Trigonal InAsO3 from first principles

The starting structure is a calculated one from the Alexandria database (agm005759697).

The geometry is from HSE06 (VASP, 520 eV cutoff) under symmetry constraints. Values from r2SCAN (VASP) and the machine-learned potential MACE-MPA-0 follow a separate relaxation.

Computing times, on virtual CPUs of a shared Intel Xeon server
Method | k-points | One run
HSE06 (VASP) | 4×4×4 | not given
r2SCAN (VASP) | 6×6×6 | not given
rSCAN (GPAW) | 6×6×6 | 90 s on 2 CPUs
TASK (VASP) | 6×6×6 | not given
DD-PBE0 (VASP) | 4×4×4 | not given
HSE06+BSE (VASP) | 8×8×8 | not given
MACE-MPA-0 | n/a | under 1 s on 1 CPU
One run is the wall time to compute the 5-atom cell from scratch, at fixed geometry with those k-points, plus any analysis of its bands, orbitals and charges, which differs between methods. One run of DD-PBE0 (VASP) leaves out the run for its permittivity. Semilocal runs correct the energies, forces and stresses of HSE06 (VASP) for a coarse k-mesh, and a single run's time leaves them out. The time of a method with +BSE in its name includes its semilocal bands and screening, but not the run whose gap it borrows.

A mobility here is the drift mobility that phonons alone allow, with no impurities, defects or alloy disorder; a Hall mobility can be 0.6 to 2 times that. It is from the Boltzmann equation at its own method's geometry, with bands fitted to a separate HSE06 run and spin–orbit coupling added. The phonons and couplings are PBEsol's, as the program for them takes no meta-GGA. The phonons are adjusted to match the speeds of sound and zone-centre vibrations of that method, and PBEsol's permittivity is lowered by a rule tuned to measured ones. In tests with r2SCAN the mobility was 0.7 to 1.2 times the highest measured one for the purest crystals (Si, Ge, GaAs and InP). Across 33 crystals this ratio was typically 1.3, as it was with PBEsol, and between 0.8 and 5 in four cases out of five. A change of under about 10% can be numerical. The HSE06 k-mesh is coarse, which can put its gap about 0.05 eV off.

Trigonal, R3m (No. 160, hexagonal axes), with a = 5.811 Å, c = 8.031 Å
O 9b (0.2897, 0.1449, 0.222)
As 3a (0, 0, 0.353)
In 3a (0, 0, 0.999)

Band gap (eV): HSE06 gives 4.24, r2SCAN gives 3.37
Formation energy (eV/atom): HSE06 gives −1.432, r2SCAN gives −1.554, MACE-MPA-0 gives −1.532
Volume per atom (Å³): HSE06 gives 15.65, r2SCAN gives 15.63, MACE-MPA-0 gives 16.10
Electron mobility at 300 K (mean over directions), in cm²/(V s): r2SCAN gives 59.3

In HSE06 the gap is indirect; the conduction edge is mainly In s. Excitons were added by the Bethe-Salpeter equation (HSE06+BSE, in VASP), on PBEsol bands moved rigidly to the gap of HSE06. In tests, such excitons' binding energies lay up to 35% above those of published calculations. The ions are held still. In a polar crystal their screening weakens the real binding, at times severalfold if it is well under 1 eV. The equation's k-mesh and limited bands can put its refractive index 5% off, or 10% near the absorption edge. HSE06's gap is often 1 to 3 eV too narrow in a wide-gap crystal, and about 1 eV in a thin film, which puts the excitons too low by as much, and an index up to 15% too high. In HSE06+BSE, the lowest direct exciton's binding energy is 0.48 eV and the mean refractive index at 589 nm is 2.04. The binding energy counts from the smallest direct gap, and that exciton is dark or weak.

At 0 K, PBEsol in the program Quantum ESPRESSO finds no imaginary vibration at the zone centre.